Computed properties of Hf2VS4Te2 (P3m1)

Hf2VS4Te2 was built from Hf2ZrS4Te2 (P3m1; itself made from HfS2 by substitution) by replacing Zr by V.

Method
r2SCAN+D3(BJ): meta-GGA DFT (VASP), gave the structure
rev-vdW-DF2: plane-wave DFT (VASP), relaxed for itself

Computing times, on virtual CPUs of a shared Intel Xeon server
Method | k-points | One run
r2SCAN+D3(BJ) (VASP) | 10×10×2 | 8.8 min on 8 CPUs
rev-vdW-DF2 (VASP) | 10×10×2 | 5.2 min on 16 CPUs
r2SCAN (VASP) | 10×10×2 | 27 min on 4 CPUs
HSEsol (VASP) | 6×6×1 | 11 min on 16 CPUs
One run is the wall time to compute the 9-atom cell from scratch, at fixed geometry with those k-points, plus any analysis of its bands, orbitals and charges, which differs between methods.

r2SCAN+D3(BJ) tends to overstate a metal's moments. The formation energy's elemental references include the S8 molecule. The density of states is a broadened average over interpolated bands, and can be 20% or more from the value at the Fermi level itself. The spins were started parallel, and another order may lie lower.

Properties
Property | Method and value
Formation energy (eV/atom) | r2SCAN+D3(BJ) gives −1.343, rev-vdW-DF2 gives −1.200
Spin moment per atom (μB) | r2SCAN+D3(BJ) gives 0.14, rev-vdW-DF2 gives 0.13
Volume per atom (Å³) | r2SCAN+D3(BJ) gives 23.49, rev-vdW-DF2 gives 23.04
Density of states at E_F (states/eV per atom) | r2SCAN+D3(BJ) gives 0.36, rev-vdW-DF2 gives 0.40

It has no band gap in r2SCAN+D3(BJ), and the states at the Fermi level are mainly V d. The hybrid HSE06+D3(BJ) in the program VASP has no result, as it failed a test of convergence.

Structure
The crystal is trigonal (P3m1). Its primitive cell in JSON:
{"lattice_angstrom": [[3.6385, 0.0, 0.0], [-1.8193, 3.1511, 0.0], [0.0, 0.0, 18.4387]], "species": ["S", "S", "S", "S", "V", "Te", "Te", "Hf", "Hf"], "fractional": [[0.6667, 0.3333, 0.2501], [0.3333, 0.6667, 0.0879], [0.3333, 0.6667, 0.4048], [0.3333, 0.6667, 0.7411], [0.0, 0.0, 0.6822], [0.6667, 0.3333, 0.5828], [0.6667, 0.3333, 0.909], [0.0, 0.0, 0.0145], [0.0, 0.0, 0.3276]]}